Relaxed structures: Mo4Rh8Co3Ni

Biaxial strain was applied to Mo4Rh8Co3Ni in the (010) plane. Positive strain is tensile. Indices refer to the conventional cell of the ordered crystal (Cm). The atoms and the rest of the lattice relaxed, so that the only stress is the imposed one.

Mo4Rh8Co3Ni (Cm), spin-polarized, relaxed in PBEsol:
{"group": "Cm", "cell": {"a": 10.645, "b": 8.457, "c": 5.359, "beta": 120.09}, "sites": [["Co", "2a", 0.2495, 0, 0.5034], ["Co", "2a", 0.2498, 0.5, 0.9968], ["Co", "2a", 0.2503, 0, 0.9966], ["Mo", "2a", 0.0007, 0, 0.0004], ["Mo", "2a", 0.499, 0, 0.9974], ["Mo", "4b", 0.171, 0.2483, 0.6722], ["Ni", "2a", 0.2493, 0.5, 0.5012], ["Rh", "2a", 0.0001, 0.5, 0.4986], ["Rh", "2a", 0.0013, 0, 0.501], ["Rh", "4b", 0.1683, 0.2492, 0.1686], ["Rh", "4b", 0.412, 0.2506, 0.1623], ["Rh", "4b", 0.4122, 0.2491, 0.6628]]}

Mo4Rh8Co3Ni (Cm), spin-polarized, relaxed in HSE06 (doubtful):
{"group": "Cm", "cell": {"a": 10.748, "b": 8.617, "c": 5.358, "beta": 119.9}, "sites": [["Co", "2a", 0.2529, 0, 0.0119], ["Co", "2a", 0.2542, 0.5, 0.0093], ["Co", "2a", 0.2554, 0, 0.509], ["Mo", "2a", 0.0004, 0.5, 0.9999], ["Mo", "2a", 0.0007, 0, 0.9993], ["Mo", "4b", 0.1641, 0.2488, 0.6633], ["Ni", "2a", 0.2558, 0.5, 0.4968], ["Rh", "2a", 0.0099, 0, 0.5131], ["Rh", "2a", 0.0127, 0.5, 0.5104], ["Rh", "4b", 0.1626, 0.2509, 0.1605], ["Rh", "4b", 0.407, 0.2492, 0.6612], ["Rh", "4b", 0.4088, 0.2509, 0.1535]]}

Mo4Rh8Co3Ni (Cm), -1% biaxial strain in the (010) plane, spin-polarized, relaxed in PBEsol:
{"group": "Cm", "cell": {"a": 10.538, "b": 8.518, "c": 5.305, "beta": 120.09}, "sites": [["Co", "2a", 0.2497, 0, 0.5028], ["Co", "2a", 0.25, 0.5, 0.9975], ["Co", "2a", 0.2505, 0, 0.9973], ["Mo", "2a", 0.0008, 0, 0.0004], ["Mo", "2a", 0.4991, 0, 0.9976], ["Mo", "4b", 0.1705, 0.2482, 0.6715], ["Ni", "2a", 0.2495, 0.5, 0.5013], ["Rh", "2a", 0.0005, 0, 0.5003], ["Rh", "2a", 0.4996, 0, 0.498], ["Rh", "4b", 0.1682, 0.2491, 0.1685], ["Rh", "4b", 0.4124, 0.2507, 0.1631], ["Rh", "4b", 0.4126, 0.2489, 0.6628]]}

Mo4Rh8Co3Ni (Cm), -1% biaxial strain in the (010) plane, spin-polarized, relaxed in r2SCAN (doubtful):
{"group": "Cm", "cell": {"a": 10.613, "b": 8.628, "c": 5.324, "beta": 120.0}, "sites": [["Co", "2a", 0.2512, 0, 0.0029], ["Co", "2a", 0.2516, 0.5, 0.0016], ["Co", "2a", 0.2522, 0, 0.5032], ["Mo", "2a", 0.4987, 0, 0.9983], ["Mo", "2a", 0.4991, 0.5, 0.9977], ["Mo", "4b", 0.1694, 0.2485, 0.6693], ["Ni", "2a", 0.2514, 0.5, 0.5028], ["Rh", "2a", 0.0028, 0, 0.5028], ["Rh", "2a", 0.0044, 0.5, 0.5038], ["Rh", "4b", 0.1662, 0.2508, 0.1663], ["Rh", "4b", 0.411, 0.249, 0.6613], ["Rh", "4b", 0.4111, 0.2499, 0.1602]]}

Mo4Rh8Co3Ni (Cm), -1% biaxial strain in the (010) plane, spin-polarized, relaxed in HSE06 (doubtful):
{"group": "Cm", "cell": {"a": 10.642, "b": 8.68, "c": 5.305, "beta": 119.89}, "sites": [["Co", "2a", 0.2443, 0.5, 0.9969], ["Co", "2a", 0.2456, 0, 0.4996], ["Co", "2a", 0.2471, 0.5, 0.506], ["Mo", "2a", 0.499, 0.5, 0.9984], ["Mo", "2a", 0.4997, 0, 0.9998], ["Mo", "4b", 0.3362, 0.2517, 0.3353], ["Ni", "2a", 0.2442, 0, 0.9862], ["Rh", "2a", 0.4879, 0, 0.486], ["Rh", "2a", 0.4911, 0.5, 0.4938], ["Rh", "4b", 0.0911, 0.2495, 0.336], ["Rh", "4b", 0.0927, 0.2511, 0.8466], ["Rh", "4b", 0.337, 0.2487, 0.8351]]}

Mo4Rh8Co3Ni (Cm), +1% biaxial strain in the (010) plane, spin-polarized, relaxed in PBEsol:
{"group": "Cm", "cell": {"a": 10.751, "b": 8.396, "c": 5.413, "beta": 120.09}, "sites": [["Co", "2a", 0.2493, 0, 0.504], ["Co", "2a", 0.2495, 0.5, 0.996], ["Co", "2a", 0.2501, 0, 0.9958], ["Mo", "2a", 0.0006, 0, 0.0004], ["Mo", "2a", 0.4988, 0, 0.9971], ["Mo", "4b", 0.1716, 0.2484, 0.6729], ["Ni", "2a", 0.2491, 0.5, 0.5011], ["Rh", "2a", 0.0006, 0.5, 0.4993], ["Rh", "2a", 0.0022, 0, 0.5018], ["Rh", "4b", 0.1684, 0.2492, 0.1686], ["Rh", "4b", 0.4116, 0.2506, 0.1614], ["Rh", "4b", 0.4118, 0.2493, 0.6628]]}

Mo4Rh8Co3Ni (Cm), +1% biaxial strain in the (010) plane, spin-polarized, relaxed in r2SCAN (doubtful):
{"group": "Cm", "cell": {"a": 10.827, "b": 8.507, "c": 5.431, "beta": 120.0}, "sites": [["Co", "2a", 0.2509, 0, 0.0016], ["Co", "2a", 0.2514, 0.5, 0.0008], ["Co", "2a", 0.2521, 0, 0.5044], ["Mo", "2a", 0.4983, 0, 0.9977], ["Mo", "2a", 0.4991, 0.5, 0.9976], ["Mo", "4b", 0.1702, 0.2486, 0.6698], ["Ni", "2a", 0.251, 0.5, 0.5033], ["Rh", "2a", 0.0047, 0, 0.5047], ["Rh", "2a", 0.0058, 0.5, 0.5057], ["Rh", "4b", 0.1661, 0.251, 0.1661], ["Rh", "4b", 0.4102, 0.2495, 0.6613], ["Rh", "4b", 0.4104, 0.2498, 0.1584]]}

Mo4Rh8Co3Ni (Cm), +2% biaxial strain in the (010) plane, spin-polarized, relaxed in PBEsol:
{"group": "Cm", "cell": {"a": 10.857, "b": 8.336, "c": 5.466, "beta": 120.09}, "sites": [["Co", "2a", 0.2489, 0, 0.5047], ["Co", "2a", 0.2491, 0.5, 0.995], ["Co", "2a", 0.2497, 0, 0.9948], ["Mo", "2a", 0.0005, 0, 0.0003], ["Mo", "2a", 0.4987, 0, 0.9969], ["Mo", "4b", 0.1724, 0.2485, 0.6739], ["Ni", "2a", 0.2487, 0.5, 0.5008], ["Rh", "2a", 0.0012, 0.5, 0.5001], ["Rh", "2a", 0.0031, 0, 0.5027], ["Rh", "4b", 0.1685, 0.2493, 0.1686], ["Rh", "4b", 0.4113, 0.2506, 0.1605], ["Rh", "4b", 0.4113, 0.2495, 0.6629]]}

Mo4Rh8Co3Ni (Cm), +2% biaxial strain in the (010) plane, spin-polarized, relaxed in r2SCAN (doubtful):
{"group": "Cm", "cell": {"a": 10.934, "b": 8.449, "c": 5.485, "beta": 120.0}, "sites": [["Co", "2a", 0.2506, 0, 0.0008], ["Co", "2a", 0.2512, 0.5, 0.0003], ["Co", "2a", 0.252, 0, 0.5051], ["Mo", "2a", 0.4981, 0, 0.9973], ["Mo", "2a", 0.4991, 0.5, 0.9977], ["Mo", "4b", 0.1707, 0.2487, 0.67], ["Ni", "2a", 0.2507, 0.5, 0.5035], ["Rh", "2a", 0.0058, 0, 0.5058], ["Rh", "2a", 0.0066, 0.5, 0.5067], ["Rh", "4b", 0.1659, 0.251, 0.166], ["Rh", "4b", 0.4097, 0.2497, 0.6614], ["Rh", "4b", 0.41, 0.2498, 0.1574]]}

Mo4Rh8Co3Ni (Cm), +2% biaxial strain in the (010) plane, other dimensions held, spin-polarized, relaxed in PBEsol:
{"group": "Cm", "cell": {"a": 10.857, "b": 8.457, "c": 5.466, "beta": 120.09}, "sites": [["Co", "2a", 0.2494, 0, 0.5053], ["Co", "2a", 0.2494, 0.5, 0.9953], ["Co", "2a", 0.2501, 0, 0.9949], ["Mo", "2a", 0.0004, 0, 0.0003], ["Mo", "2a", 0.4985, 0, 0.9967], ["Mo", "4b", 0.1719, 0.2483, 0.6733], ["Ni", "2a", 0.249, 0.5, 0.5017], ["Rh", "2a", 0.001, 0.5, 0.5], ["Rh", "2a", 0.0029, 0, 0.5025], ["Rh", "4b", 0.1681, 0.2492, 0.1682], ["Rh", "4b", 0.4115, 0.2506, 0.1608], ["Rh", "4b", 0.4116, 0.2494, 0.663]]}

Mo4Rh8Co3Ni (Cm), +2% biaxial strain in the (010) plane, other dimensions held, spin-polarized, relaxed in r2SCAN (doubtful):
{"group": "Cm", "cell": {"a": 10.934, "b": 8.567, "c": 5.485, "beta": 120.0}, "sites": [["Co", "2a", 0.251, 0, 0.0021], ["Co", "2a", 0.2517, 0.5, 0.0011], ["Co", "2a", 0.2525, 0, 0.5052], ["Mo", "2a", 0.4981, 0, 0.9976], ["Mo", "2a", 0.4988, 0.5, 0.9969], ["Mo", "4b", 0.1701, 0.2485, 0.6695], ["Ni", "2a", 0.2514, 0.5, 0.5039], ["Rh", "2a", 0.0056, 0, 0.506], ["Rh", "2a", 0.0074, 0.5, 0.507], ["Rh", "4b", 0.1655, 0.2513, 0.1656], ["Rh", "4b", 0.4097, 0.2493, 0.6614], ["Rh", "4b", 0.41, 0.2498, 0.1571]]}
